Relaxed structures from a DFT study of interstitial P in MgF2 (P42/mnm)

They can include metastable forms and reference structures, such as a clean host or a free molecule. Learned potentials proposed many of the starting structures, and made any amorphous part.

A periodic cell (F52Mg26P, charge +1), relaxed in DD-RSH-CAM:
79
Lattice="9.2388 0 -3.0447 0 4.6194 -9.1341 4.6194 9.2388 0" pbc="T T T"
P 10.457 6.561 -10.685
Mg 6.86 6.889 -10.685
F 9.988 8.25 -10.668
F 8.312 10.131 -10.677
Mg 11.516 11.476 -10.675
F 10.149 12.893 -10.718
F 7.946 5.226 -10.645
F 3.382 7.911 -9.363
Mg 4.666 9.39 -9.265
Mg 4.706 4.51 -9.203
F 10.617 10.57 -9.163
F 7.861 12.445 -9.166
Mg 9.096 4.529 -9.146
F 5.948 6.066 -9.121
F 7.807 7.808 -9.142
Mg 9.131 9.298 -9.082
F 6.059 10.683 -9.132
F 12.457 12.288 -9.144
F 10.49 6.068 -8.816
F 5.592 3.632 -7.649
F 0.892 3.764 -7.631
F 3.929 5.384 -7.636
F 8.238 5.429 -7.628
Mg 6.962 6.876 -7.626
Mg 3.621 7.204 -7.636
F 5.332 8.2 -7.627
F 10.129 8.383 -7.625
F 3.707 10.047 -7.635
F 8.287 10.165 -7.593
F 12.971 10.155 -7.55
Mg 11.55 11.477 -7.598
Mg 6.951 11.622 -7.635
F 6.034 10.699 -6.152
F 3.24 3.227 -6.117
F 7.839 3.177 -6.083
Mg 4.721 4.516 -6.086
Mg 9.239 4.594 -6.134
F 10.627 6.031 -6.085
F 5.992 6.053 -6.116
F 7.801 7.847 -6.149
Mg 9.227 9.239 -6.088
F 10.614 10.636 -6.091
Mg 4.667 9.383 -5.999
F 3.369 7.912 -5.912
Mg 2.323 2.332 -4.616
Mg 6.924 2.278 -4.581
F 0.873 3.686 -4.613
F 5.579 3.716 -4.568
F 10.147 3.765 -4.593
F 3.75 5.529 -4.629
F 8.286 5.537 -4.646
Mg 11.505 6.907 -4.576
Mg 6.917 6.969 -4.598
F 10.119 8.317 -4.579
F 5.582 8.411 -4.555
F 8.31 10.136 -4.596
F 12.872 10.079 -4.566
Mg 2.353 6.975 -4.487
F 1.426 1.436 -3.108
F 5.958 1.432 -3.085
F 3.247 3.248 -3.134
Mg 4.646 4.653 -3.105
Mg 9.124 4.675 -3.144
F 10.61 5.954 -3.051
F 6.039 6.056 -3.081
F 12.448 7.694 -3.059
F 7.84 7.831 -3.069
Mg 9.224 9.24 -3.076
Mg 13.709 9.177 -3.054
F 7.852 3.162 -3.049
F 3.222 7.846 -3.008
Mg 4.648 9.25 -3.005
Mg 2.369 2.362 -1.654
F 5.586 3.794 -1.574
F 3.728 5.567 -1.611
Mg 6.932 6.963 -1.559
F 3.746 0.892 -1.534
F 5.5 8.312 -1.504
F 1.295 1.434 -0.379

A periodic cell (F52Mg26P, charge +5), relaxed in r2SCAN:
79
Lattice="9.2388 0 -3.0447 0 4.6194 -9.1341 4.6194 9.2388 0" pbc="T T T"
F 8.549 6.003 -11.048
F 9.922 7.84 -11.032
F 9.944 12.647 -10.803
F 8.413 10.239 -10.68
Mg 6.644 6.967 -10.587
Mg 11.534 11.515 -10.594
F 7.73 7.892 -9.257
F 6.075 5.861 -9.169
F 10.713 10.49 -9.173
F 12.414 12.538 -9.181
Mg 4.691 4.444 -9.118
Mg 9.38 4.527 -9.063
F 1.309 5.975 -9.142
F 3.163 7.818 -9.118
Mg 4.614 9.16 -9.119
Mg 9.151 9.275 -9.099
F 6.048 10.668 -9.105
F 7.788 12.452 -9.142
Mg 4.718 12.081 -9.05
F 3.779 5.437 -7.682
F 8.383 5.583 -7.74
Mg 6.935 6.914 -7.659
F 10.02 8.238 -7.659
F 3.924 10.434 -7.744
F 5.489 3.53 -7.575
Mg 11.506 6.99 -7.611
F 5.448 8.268 -7.629
F 8.366 10.158 -7.585
F 13.072 10.234 -7.573
Mg 11.586 11.481 -7.62
F 5.547 12.869 -7.559
Mg 2.619 6.878 -7.483
Mg 7.114 11.582 -7.493
Mg 9.092 4.707 -6.167
F 6.029 5.936 -6.206
F 1.467 6.006 -6.165
Mg 4.618 4.615 -6.093
F 10.677 5.934 -6.052
F 7.75 7.827 -6.111
F 3.151 8.036 -6.093
F 12.377 7.982 -6.057
Mg 9.174 9.148 -6.099
Mg 4.679 9.323 -6.089
F 10.704 10.432 -6.094
F 6.103 10.644 -6.076
F 7.766 3.227 -6.02
F 3.207 3.295 -5.979
Mg 6.613 2.352 -4.706
Mg 6.74 6.889 -4.693
F 8.309 5.604 -4.623
F 3.745 5.701 -4.613
Mg 11.559 6.952 -4.637
F 5.487 8.313 -4.603
F 8.404 10.202 -4.56
Mg 2.297 2.318 -4.529
F 5.458 3.796 -4.503
F 0.848 3.648 -4.446
F 9.928 8.034 -4.438
F 8.549 1.396 -4.195
F 9.921 3.232 -4.185
F 6.071 1.415 -3.068
Mg 4.541 4.787 -3.069
F 10.89 5.856 -3.068
Mg 9.139 6.401 -3.134
F 7.801 7.806 -3.081
Mg 4.703 9.196 -3.088
Mg 9.236 9.314 -3.068
P 9.241 2.306 -3.048
F 7.929 3.25 -3.044
F 3.159 3.367 -3.018
F 6.064 6.018 -3.045
F 12.202 7.993 -3.028
F 1.503 1.342 -2.93
Mg 2.588 2.265 -1.596
F 5.378 3.735 -1.574
F 3.856 0.878 -1.478
Mg 6.925 6.925 -1.526
F 5.44 8.233 -1.508
F 3.907 5.82 -1.388

A periodic cell (F52Mg26P, charge +4, atomic moments summing to 0.8 μB), relaxed in r2SCAN:
79
Lattice="9.2388 0 -3.0447 0 4.6194 -9.1341 4.6194 9.2388 0" pbc="T T T"
F 10.034 8.007 -11.057
F 8.283 5.501 -10.69
F 10.106 12.783 -10.697
Mg 6.753 6.812 -10.56
Mg 11.564 11.49 -10.616
F 8.238 10.145 -10.505
F 1.428 6 -9.21
F 10.654 6.123 -9.196
F 3.235 7.789 -9.15
F 7.82 7.794 -9.229
F 10.636 10.5 -9.192
F 12.455 12.461 -9.168
Mg 4.675 4.465 -9.112
Mg 9.243 4.687 -9.127
F 5.938 5.96 -9.081
Mg 4.611 9.257 -9.147
F 5.755 11.001 -9.087
F 7.774 12.448 -9.133
Mg 9.172 9.198 -9.038
Mg 4.852 12.876 -9.016
F 3.7 5.403 -7.66
F 8.283 5.578 -7.691
F 5.536 8.38 -7.666
Mg 11.557 11.494 -7.662
F 5.513 3.588 -7.581
Mg 6.898 6.957 -7.643
Mg 11.532 6.958 -7.585
F 10.083 8.262 -7.596
F 8.295 10.104 -7.588
F 3.731 10.17 -7.637
F 13.007 10.208 -7.612
Mg 2.609 6.913 -7.493
Mg 7.069 11.562 -7.488
F 1.093 3.764 -7.404
Mg 9.113 4.663 -6.238
F 5.936 6.034 -6.187
F 7.805 3.187 -6.066
Mg 4.609 4.62 -6.095
F 10.637 5.925 -6.057
F 7.778 7.826 -6.1
Mg 9.185 9.172 -6.067
Mg 4.665 9.309 -6.109
F 10.657 10.505 -6.134
F 6.063 10.656 -6.075
F 3.314 3.187 -5.989
F 3.232 7.946 -6.043
Mg 6.648 2.343 -4.712
F 8.235 5.519 -4.731
Mg 6.766 6.925 -4.696
Mg 2.295 2.33 -4.556
F 0.879 3.723 -4.553
F 3.727 5.624 -4.586
Mg 11.561 6.903 -4.633
F 10.087 8.195 -4.558
F 5.55 8.377 -4.582
F 5.531 3.823 -4.539
F 8.349 10.13 -4.505
F 8.534 1.389 -4.287
F 9.951 3.284 -4.236
F 6.063 1.425 -3.093
P 9.269 2.383 -3.081
F 3.227 3.301 -3.065
F 7.902 3.37 -3.111
Mg 4.601 4.71 -3.065
Mg 8.931 5.878 -3.061
F 10.751 5.903 -3.074
F 7.989 7.597 -3.059
F 12.323 7.832 -3.066
Mg 9.321 9.203 -3.075
Mg 4.665 9.276 -3.136
F 1.444 1.445 -2.962
F 6.085 6.03 -3.042
F 3.212 7.936 -3
Mg 2.658 2.235 -1.627
F 5.548 8.405 -1.619
F 3.814 0.775 -1.534
F 5.523 3.725 -1.539
F 3.76 5.589 -1.522
Mg 6.868 6.956 -1.498

A periodic cell (F52Mg26P, charge -3), relaxed in r2SCAN:
79
Lattice="9.2388 0 -3.0447 0 4.6194 -9.1341 4.6194 9.2388 0" pbc="T T T"
F 8.257 9.969 -10.954
F 8.345 5.513 -10.688
Mg 6.971 6.953 -10.696
Mg 11.528 11.535 -10.621
F 10.152 12.975 -10.628
F 10.241 8.518 -10.361
Mg 9.214 4.603 -9.168
F 7.683 3.336 -9.052
P 2.322 4.623 -9.134
Mg 4.678 4.818 -9.108
F 6.184 6.041 -9.125
F 10.636 5.996 -9.124
F 3.245 7.9 -9.129
F 7.82 7.917 -9.14
Mg 4.63 9.245 -9.135
Mg 9.066 9.528 -9.134
F 6.016 10.588 -9.142
F 10.752 10.628 -9.062
F 8.401 11.438 -9.142
Mg 2.273 6.853 -7.688
Mg 11.487 7.015 -7.683
Mg 6.948 11.686 -7.689
F 5.513 3.754 -7.566
F 8.367 5.58 -7.642
Mg 6.965 6.978 -7.576
F 5.565 8.355 -7.59
F 10.065 8.383 -7.621
F 3.715 10.157 -7.608
F 12.985 10.197 -7.593
Mg 11.53 11.581 -7.584
F 4.146 5.988 -7.376
F 5.085 12.511 -7.407
F 8.141 10.008 -7.347
F 10.609 6.095 -6.172
F 12.284 7.941 -6.165
F 7.851 3.239 -6.091
F 3.216 3.274 -6.054
Mg 4.633 4.685 -6.064
Mg 9.25 4.668 -6.138
F 3.198 7.926 -6.054
Mg 4.628 9.257 -6.087
F 10.645 10.629 -6.09
F 6.213 5.926 -6.016
F 7.887 7.774 -6.01
Mg 9.246 9.199 -6.043
F 6.04 10.603 -6.011
F 10.356 3.862 -4.835
Mg 2.319 2.315 -4.568
Mg 6.967 2.287 -4.597
F 0.875 3.704 -4.598
F 5.511 3.67 -4.588
F 8.434 5.486 -4.56
Mg 11.531 6.888 -4.606
F 5.535 8.268 -4.595
F 12.983 10.113 -4.616
F 3.723 5.601 -4.542
Mg 7.01 6.854 -4.499
F 10.129 8.287 -4.54
F 8.382 10.164 -4.539
F 6.195 1.292 -3.129
F 1.423 1.355 -3.081
F 7.745 3.24 -3.12
F 3.218 3.266 -3.127
Mg 4.63 4.611 -3.051
F 6.06 5.942 -3.084
F 12.312 7.827 -3.058
F 7.862 7.871 -3.058
Mg 4.625 9.183 -3.073
F 10.096 2.427 -3.041
Mg 9.432 4.338 -3.046
F 10.677 5.952 -3.04
Mg 9.282 9.265 -3.014
F 5.114 7.881 -1.761
F 4.173 1.357 -1.731
F 5.544 3.712 -1.529
F 3.694 5.514 -1.547
Mg 2.311 2.183 -1.446
Mg 6.985 7.015 -1.45
Mg 4.579 9.049 -0.029

A periodic cell (F52Mg26P, charge +3), relaxed in DD-RSH-CAM:
79
Lattice="9.2388 0 -3.0447 0 4.6194 -9.1341 4.6194 9.2388 0" pbc="T T T"
Mg 6.766 6.995 -10.666
P 9.877 7.037 -10.664
F 10.912 8.162 -10.667
F 8.313 10.038 -10.673
Mg 11.381 11.389 -10.667
F 10.121 12.91 -10.668
F 8.222 5.352 -10.626
F 10.513 6.173 -9.524
Mg 4.595 4.439 -9.164
F 3.49 7.741 -9.205
Mg 4.592 9.406 -9.219
F 12.328 12.238 -9.151
Mg 9.047 4.283 -9.134
F 7.74 7.873 -9.118
F 10.502 10.56 -9.12
F 5.997 10.692 -9.139
F 7.851 12.313 -9.144
F 5.806 6.158 -8.99
Mg 8.989 9.411 -8.975
F 1.25 6.189 -8.784
F 8.332 5.439 -7.734
F 10.088 8.301 -7.714
F 5.529 3.646 -7.616
F 3.661 5.277 -7.64
Mg 7.088 6.895 -7.609
Mg 4.263 6.997 -7.604
F 5.504 8.406 -7.615
F 3.642 10.079 -7.619
Mg 11.469 11.455 -7.567
Mg 6.878 11.578 -7.588
F 5.44 12.935 -7.642
F 8.216 10.144 -7.455
F 12.884 10.118 -7.542
F 5.761 6.177 -6.314
Mg 9.24 4.559 -6.155
F 10.609 6.035 -6.189
F 3.175 3.172 -6.073
F 7.822 3.159 -6.102
Mg 4.593 4.456 -6.082
F 7.806 7.814 -6.103
F 10.591 10.596 -6.051
F 5.937 10.739 -6.077
F 3.481 7.761 -6.019
Mg 9.209 9.21 -6.023
Mg 4.6 9.401 -6.008
F 8.171 5.557 -4.798
Mg 2.309 2.281 -4.555
Mg 6.883 2.278 -4.569
F 0.889 3.691 -4.617
F 5.529 3.731 -4.581
F 3.668 5.522 -4.641
Mg 11.423 6.861 -4.599
Mg 6.84 7.029 -4.588
F 10.094 8.296 -4.55
F 8.317 0.886 -4.455
F 10.104 3.733 -4.504
Mg 2.438 7.055 -4.491
F 5.544 8.457 -4.526
F 8.279 10.096 -4.528
Mg 8.937 4.801 -3.263
F 3.238 3.248 -3.104
F 7.741 3.261 -3.09
Mg 4.598 4.669 -3.102
F 10.473 5.943 -3.078
F 5.996 6.064 -3.092
Mg 13.612 8.956 -3.07
F 5.967 1.409 -3.007
F 1.397 1.481 -2.966
F 12.317 7.628 -3.033
F 7.836 7.765 -3.042
F 3.214 7.87 -2.957
Mg 9.197 9.214 -3.031
Mg 4.625 9.304 -2.981
Mg 2.442 2.423 -1.591
F 5.515 3.83 -1.557
F 3.627 5.521 -1.585
F 3.65 0.849 -1.471
Mg 6.882 6.938 -1.546
F 5.512 8.364 -1.464

A periodic cell (F52Mg26P, charge +4, atomic moments summing to 0.8 μB), relaxed in r2SCAN:
79
Lattice="9.2388 0 -3.0447 0 4.6194 -9.1341 4.6194 9.2388 0" pbc="T T T"
F 8.217 5.484 -10.753
F 10.195 8.449 -10.693
Mg 6.968 7.049 -10.643
F 8.288 10.151 -10.602
Mg 11.623 11.469 -10.586
F 10.335 12.988 -10.524
Mg 9.196 4.79 -9.193
F 5.973 6.091 -9.195
F 10.577 6.119 -9.22
F 3.229 7.753 -9.22
F 5.942 10.654 -9.153
Mg 4.635 4.617 -9.102
F 7.893 7.846 -9.144
Mg 4.591 9.209 -9.134
Mg 9.248 9.275 -9.135
F 10.61 10.715 -9.09
Mg 4.653 13.682 -9.075
F 7.896 12.4 -9.036
F 12.725 12.293 -8.926
F 3.558 5.509 -7.701
F 8.225 5.537 -7.665
Mg 2.248 7.009 -7.664
Mg 6.928 6.974 -7.655
F 5.573 8.337 -7.674
F 10.238 8.333 -7.727
F 3.655 10.005 -7.575
F 12.974 10.066 -7.585
Mg 6.873 11.424 -7.615
F 1.001 3.746 -7.512
F 5.53 3.823 -7.486
F 8.316 10.103 -7.536
Mg 11.372 11.541 -7.525
F 8.183 3.09 -6.259
Mg 4.556 4.931 -6.175
Mg 9.354 9.041 -6.198
Mg 9.213 4.888 -6.138
F 6.008 6.13 -6.078
F 10.568 6.191 -6.059
F 3.311 7.675 -6.109
F 7.913 7.784 -6.094
Mg 4.636 9.057 -6.149
F 10.593 10.537 -6.13
F 5.881 10.652 -6.097
F 3.54 3.066 -5.717
F 10.139 3.745 -4.619
F 1.014 4.025 -4.568
F 8.265 5.476 -4.559
Mg 2.287 6.895 -4.606
Mg 6.981 6.972 -4.57
F 5.625 8.389 -4.569
Mg 5.018 11.515 -4.644
P 4.548 2.324 -4.533
Mg 8.739 2.363 -4.526
F 5.48 3.773 -4.477
F 3.66 5.477 -4.545
Mg 11.554 6.964 -4.521
F 10.183 8.392 -4.535
F 12.867 9.822 -4.544
F 8.233 10.173 -4.519
F 3.592 2.977 -3.37
F 5.539 1.627 -3.295
F 3.296 7.656 -3.061
F 7.948 3.219 -3.038
Mg 9.237 4.792 -2.976
F 6.033 6.162 -3.039
F 10.571 6.161 -3.011
F 12.55 7.692 -2.967
F 7.911 7.766 -3.025
Mg 4.64 8.978 -3.007
F 1.068 1.549 -2.91
Mg 4.639 4.941 -2.944
Mg 9.35 8.963 -2.907
F 3.694 0.789 -1.581
F 5.513 3.77 -1.614
Mg 2.395 2.212 -1.548
F 3.55 5.428 -1.48
Mg 6.981 6.94 -1.457
F 5.661 8.356 -1.474
F 1.113 1.552 -0.174

A periodic cell (F52Mg26P, charge +2, atomic moments summing to 0.6 μB), relaxed in r2SCAN:
79
Lattice="9.2388 0 -3.0447 0 4.6194 -9.1341 4.6194 9.2388 0" pbc="T T T"
F 8.311 5.504 -10.761
F 10.198 8.426 -10.676
Mg 11.546 11.546 -10.678
F 10.16 12.967 -10.705
Mg 7.001 7.007 -10.599
F 8.292 10.111 -10.605
Mg 4.625 4.593 -9.179
Mg 9.235 4.666 -9.194
F 5.965 6.061 -9.18
F 10.597 6.081 -9.18
F 3.237 7.809 -9.151
F 12.522 12.464 -9.214
F 7.891 7.82 -9.093
Mg 4.613 9.249 -9.115
Mg 9.269 9.25 -9.107
F 5.946 10.684 -9.127
F 10.625 10.695 -9.143
F 7.881 12.39 -9.133
Mg 4.687 13.681 -9.131
F 3.579 5.511 -7.733
F 8.26 5.525 -7.696
Mg 11.632 11.631 -7.711
F 1.008 3.765 -7.602
F 5.581 3.804 -7.636
Mg 6.856 6.905 -7.634
Mg 2.268 6.984 -7.638
F 5.526 8.34 -7.612
F 10.177 8.368 -7.578
F 3.646 10.105 -7.618
F 8.223 10.056 -7.617
F 12.918 10.102 -7.574
Mg 6.924 11.517 -7.62
F 10.379 10.834 -6.379
F 8.037 3.196 -6.173
Mg 4.479 4.674 -6.227
Mg 9.232 4.796 -6.195
F 3.252 3.153 -6.092
F 5.944 5.955 -6.097
F 10.617 6.102 -6.1
F 7.827 7.694 -6.096
F 3.245 7.795 -6.107
Mg 9.079 9.14 -6.125
Mg 4.584 9.241 -6.11
F 5.935 10.679 -6.095
P 6.08 1.899 -4.59
Mg 2.208 2.327 -4.595
Mg 8.798 2.37 -4.581
F 5.419 3.459 -4.585
F 0.949 3.82 -4.597
F 10.148 3.764 -4.596
F 3.688 5.444 -4.599
F 8.282 5.453 -4.591
Mg 6.875 6.843 -4.595
Mg 2.305 6.93 -4.608
Mg 11.555 6.976 -4.585
F 5.583 8.324 -4.633
F 10.17 8.438 -4.598
F 12.964 9.805 -4.603
F 8.128 10.035 -4.541
F 3.24 3.17 -3.096
F 5.968 5.964 -3.078
F 10.586 6.128 -3.089
F 3.294 7.712 -3.092
F 7.84 7.68 -3.079
Mg 4.674 9.062 -3.114
F 8.024 3.207 -3.006
Mg 4.518 4.68 -2.983
Mg 9.246 4.784 -2.988
F 12.507 7.76 -3.047
Mg 9.113 9.114 -3.04
F 1.163 1.555 -2.919
F 5.743 1.574 -2.78
F 5.642 8.296 -1.562
F 3.581 0.781 -1.544
Mg 2.456 2.329 -1.543
F 5.561 3.792 -1.535
F 3.609 5.483 -1.487
Mg 6.929 6.856 -1.511
F 1.151 1.567 -0.197

A periodic cell (F52Mg26P, atomic moments summing to 0.5 μB), relaxed in r2SCAN:
79
Lattice="9.2388 0 -3.0447 0 4.6194 -9.1341 4.6194 9.2388 0" pbc="T T T"
F 8.24 10.06 -10.683
F 8.061 5.385 -10.581
Mg 6.875 6.945 -10.635
F 10.214 8.465 -10.596
Mg 11.417 11.497 -10.573
F 10.143 13.02 -10.643
F 10.668 6.086 -9.153
F 3.37 8.017 -9.153
F 8.163 12.14 -9.153
Mg 9.203 4.648 -9.141
Mg 4.565 4.685 -9.103
P 1.25 5.985 -9.075
F 5.949 6.111 -9.103
F 7.834 7.828 -9.132
Mg 9.168 9.273 -9.098
Mg 4.696 9.378 -9.115
F 6.035 10.735 -9.123
F 12.403 12.442 -9.096
F 10.573 10.645 -9.045
F 2.357 4.757 -8.941
F 5.532 3.805 -7.579
F 8.287 5.548 -7.619
Mg 6.901 6.968 -7.588
Mg 11.517 6.96 -7.586
F 5.547 8.427 -7.562
F 10.119 8.355 -7.594
F 8.25 10.111 -7.555
F 3.668 10.154 -7.556
Mg 6.959 11.62 -7.62
Mg 11.514 11.594 -7.577
F 5.317 12.797 -7.573
F 3.897 5.824 -7.48
Mg 2.572 7.294 -7.491
F 12.971 10.235 -7.542
F 3.211 3.338 -6.128
Mg 9.182 4.644 -6.104
Mg 4.654 4.713 -6.059
F 10.573 6.026 -6.127
F 7.856 7.861 -6.073
Mg 9.223 9.267 -6.074
F 6.057 10.712 -6.082
F 10.559 10.712 -6.091
F 7.832 3.229 -6.049
F 6.067 6.081 -6.026
Mg 4.676 9.366 -6.017
F 3.275 8.006 -5.893
Mg 6.888 2.326 -4.567
Mg 2.314 2.378 -4.593
F 0.889 3.753 -4.574
F 5.575 3.794 -4.556
F 10.2 3.822 -4.6
F 8.304 5.54 -4.551
F 3.735 5.621 -4.56
Mg 11.427 6.857 -4.596
F 10.115 8.343 -4.558
F 12.71 10.015 -4.61
F 8.321 10.202 -4.563
Mg 6.962 7.005 -4.542
F 5.583 8.429 -4.515
F 3.297 3.363 -3.191
F 5.981 1.468 -3.055
Mg 4.678 4.744 -3.06
F 1.441 1.5 -3.016
F 7.915 3.127 -3.04
Mg 9.201 4.606 -3.04
F 10.518 6.009 -3.018
F 6.052 6.101 -3.044
F 12.253 7.622 -3.027
F 3.178 7.829 -3.016
F 7.85 7.905 -2.997
Mg 13.435 8.996 -3.027
Mg 4.614 9.273 -2.999
Mg 9.245 9.291 -3.042
F 3.806 1.086 -1.578
Mg 2.527 2.606 -1.637
F 5.575 3.816 -1.54
F 3.689 5.552 -1.537
Mg 6.968 6.959 -1.509
F 5.406 8.235 -1.509

A periodic cell (F52Mg26P, charge -2, atomic moments summing to 0.5 μB), relaxed in r2SCAN:
79
Lattice="9.2388 0 -3.0447 0 4.6194 -9.1341 4.6194 9.2388 0" pbc="T T T"
Mg 9.185 4.664 -12.134
F 10.091 8.293 -10.666
Mg 11.546 11.54 -10.703
F 8.322 5.588 -10.617
Mg 6.903 7.003 -10.588
F 7.973 9.794 -10.42
F 10.439 13.23 -10.425
F 10.631 10.626 -9.166
Mg 4.616 4.666 -9.11
Mg 9.226 4.659 -9.118
F 1.385 6.024 -9.142
F 5.948 6.136 -9.066
F 10.632 6.051 -9.107
F 3.272 7.733 -9.127
Mg 9.229 9.198 -9.113
Mg 4.386 9.414 -9.144
F 5.935 10.68 -9.103
F 7.864 12.448 -9.139
F 12.516 12.467 -9.095
F 7.914 7.721 -9.027
Mg 11.603 11.528 -7.665
F 5.562 3.736 -7.627
F 0.93 3.767 -7.566
F 3.66 5.499 -7.588
F 8.309 5.521 -7.599
Mg 2.283 6.926 -7.618
Mg 6.887 6.968 -7.561
F 5.492 8.389 -7.648
F 10.179 8.353 -7.609
F 8.311 10.142 -7.614
F 12.999 10.107 -7.578
Mg 6.888 11.536 -7.633
F 3.921 10.383 -7.399
F 7.923 3.123 -6.16
F 3.139 7.897 -6.153
F 10.578 10.775 -6.196
F 3.239 3.206 -6.117
Mg 4.647 4.598 -6.108
Mg 9.256 4.59 -6.117
F 5.977 6.028 -6.13
F 10.623 6.048 -6.086
F 7.859 7.87 -6.06
Mg 4.625 9.248 -6.09
Mg 9.263 9.298 -6.111
F 6.111 10.598 -6.027
F 8.053 5.266 -4.802
F 5.328 8.11 -4.784
F 10.513 8.697 -4.802
Mg 2.348 2.329 -4.56
Mg 6.971 2.258 -4.638
F 5.551 3.671 -4.607
F 10.143 3.716 -4.558
F 0.974 3.757 -4.594
F 3.703 5.489 -4.615
F 13.011 10.145 -4.603
F 8.399 10.203 -4.559
Mg 11.556 6.949 -4.515
Mg 2.364 6.959 -4.546
Mg 6.944 6.957 -4.521
F 1.358 1.523 -3.052
F 7.833 3.131 -3.065
Mg 4.685 4.593 -3.09
F 6.057 5.955 -3.095
F 3.316 7.814 -3.076
F 6.856 8.401 -3.075
Mg 9.378 9.329 -3.051
F 6.044 1.509 -3.027
F 3.247 3.234 -3.04
Mg 9.116 4.554 -3.04
F 11.63 5.475 -3.016
P 9.242 6.943 -3.043
F 12.432 7.921 -2.997
Mg 4.865 9.079 -3.037
F 3.862 5.665 -1.756
Mg 6.933 6.925 -1.577
F 3.728 0.921 -1.534
Mg 2.317 2.319 -1.523
F 5.48 3.732 -1.489
F 5.391 8.211 -1.288
